Relaxed structures: Ca2Zn3Al

Films of Ca2Zn3Al with (010) faces were cut to different thicknesses. Each has the bulk's composition, and bare surfaces. Indices refer to the conventional cell of the ordered crystal (Cm). The in-plane lattice was held at the bulk's, and all atoms relaxed.

Ca2Zn3Al (Cm), relaxed in PBEsol:
{"group": "Cm", "cell": {"a": 10.402, "b": 4.464, "c": 7.256, "beta": 132.9}, "sites": [["Al", "2a", 0.287, 0, 0.5991], ["Ca", "2a", 0.0018, 0, 0.0019], ["Ca", "2a", 0.4008, 0.5, 0.3964], ["Zn", "2a", 0.1131, 0.5, 0.4155], ["Zn", "2a", 0.1161, 0.5, 0.8029], ["Zn", "2a", 0.2889, 0, 0.975]]}

The (010) surface of Ca2Zn3Al (Cm), 4.5 Å film, relaxed in r2SCAN:
12
Lattice="7.7011 0.0029 0 -0.1659 7.3337 0 0 0 15.2324" pbc="T T F"
Ca 3.638 3.662 6.41
Ca 4.601 7.296 6.429
Al 1.429 5.984 6.511
Zn 1.504 1.296 6.561
Zn 6.872 2.34 6.653
Zn 6.733 4.975 6.659
Zn 2.965 1.307 8.573
Zn 2.938 6.005 8.58
Al 5.362 2.318 8.722
Zn 5.271 4.964 8.671
Ca 0.833 3.627 8.804
Ca 7.405 7.331 8.823

The (010) surface of Ca2Zn3Al (Cm), 4.5 Å film, relaxed in PBEsol:
12
Lattice="7.6227 -0.0002 0 -0.1672 7.254 0 0 0 15.2324" pbc="T T F"
Ca 3.612 3.617 6.427
Ca 4.55 7.214 6.446
Zn 1.487 1.293 6.545
Al 1.419 5.913 6.491
Zn 6.79 2.313 6.637
Zn 6.656 4.915 6.654
Zn 2.928 1.288 8.579
Zn 2.895 5.94 8.595
Al 5.314 2.286 8.741
Zn 5.215 4.92 8.688
Ca 0.822 3.587 8.787
Ca 7.34 7.244 8.805

The (010) surface of Ca2Zn3Al (Cm), 6.7 Å film, relaxed in r2SCAN:
18
Lattice="7.7011 0.0029 0 -0.1659 7.3337 0 0 0 17.4648" pbc="T T F"
Al 1.467 6.002 6.337
Ca 3.693 3.669 6.384
Zn 1.552 1.245 6.501
Ca 4.433 7.293 6.481
Zn 6.915 2.341 6.581
Zn 6.792 4.97 6.648
Zn 2.95 1.313 8.732
Al 5.374 2.337 8.732
Ca 0.894 3.645 8.732
Zn 5.194 5.03 8.732
Zn 2.746 5.991 8.732
Ca 7.466 7.304 8.732
Zn 6.792 4.97 10.817
Zn 6.915 2.341 10.884
Zn 1.552 1.245 10.963
Ca 4.433 7.293 10.983
Ca 3.693 3.669 11.081
Al 1.467 6.002 11.128

The (010) surface of Ca2Zn3Al (Cm), 6.7 Å film, relaxed in PBEsol:
18
Lattice="7.6227 -0.0002 0 -0.1672 7.254 0 0 0 17.4648" pbc="T T F"
Ca 3.653 3.622 6.404
Al 1.447 5.927 6.35
Zn 1.552 1.242 6.5
Ca 4.397 7.216 6.492
Zn 6.853 2.305 6.569
Zn 6.696 4.91 6.661
Zn 2.917 1.297 8.732
Al 5.328 2.315 8.732
Ca 0.873 3.603 8.732
Zn 5.129 4.988 8.732
Zn 2.717 5.923 8.732
Ca 7.381 7.224 8.732
Zn 6.696 4.91 10.804
Zn 6.853 2.305 10.895
Zn 1.552 1.242 10.965
Ca 4.397 7.216 10.972
Ca 3.653 3.622 11.061
Al 1.447 5.927 11.115

The (010) surface of Ca2Zn3Al (Cm), 8.9 Å film, relaxed in r2SCAN:
24
Lattice="7.7011 0.0029 0 -0.1659 7.3337 0 0 0 19.6972" pbc="T T F"
Ca 3.704 3.676 6.414
Al 1.48 6.02 6.431
Zn 6.91 2.382 6.516
Ca 4.491 7.27 6.492
Zn 1.512 1.258 6.554
Zn 6.787 4.963 6.583
Zn 2.938 1.337 8.689
Al 5.414 2.306 8.657
Zn 5.3 5.003 8.686
Zn 2.798 5.937 8.71
Ca 0.735 3.644 8.804
Ca 7.482 7.31 8.778
Ca 3.715 3.641 10.919
Ca 4.503 7.313 10.893
Zn 1.533 1.334 11.011
Zn 6.732 2.272 10.987
Zn 6.705 5.005 11.008
Al 1.481 5.971 11.041
Zn 3.019 1.295 13.114
Zn 5.279 4.926 13.143
Ca 0.723 3.602 13.205
Zn 2.977 6.048 13.181
Ca 7.638 0.011 13.283
Al 5.413 2.355 13.266

The (010) surface of Ca2Zn3Al (Cm), 8.9 Å film, relaxed in PBEsol:
24
Lattice="7.6227 -0.0002 0 -0.1672 7.254 0 0 0 19.6972" pbc="T T F"
Ca 3.671 3.627 6.435
Al 1.462 5.942 6.438
Zn 6.834 2.344 6.522
Ca 4.446 7.197 6.506
Zn 1.505 1.257 6.556
Zn 6.7 4.91 6.6
Zn 2.902 1.31 8.711
Al 5.357 2.28 8.675
Zn 5.239 4.959 8.702
Zn 2.778 5.871 8.715
Ca 0.732 3.603 8.798
Ca 7.399 7.23 8.774
Ca 3.672 3.603 10.923
Ca 4.46 7.23 10.899
Zn 1.511 1.332 10.995
Zn 6.673 2.244 10.983
Zn 6.629 4.937 10.986
Al 1.462 5.907 11.022
Zn 2.972 1.283 13.097
Zn 5.233 4.884 13.141
Ca 0.718 3.57 13.191
Zn 2.94 5.972 13.176
Ca 7.566 0 13.263
Al 5.357 2.315 13.259
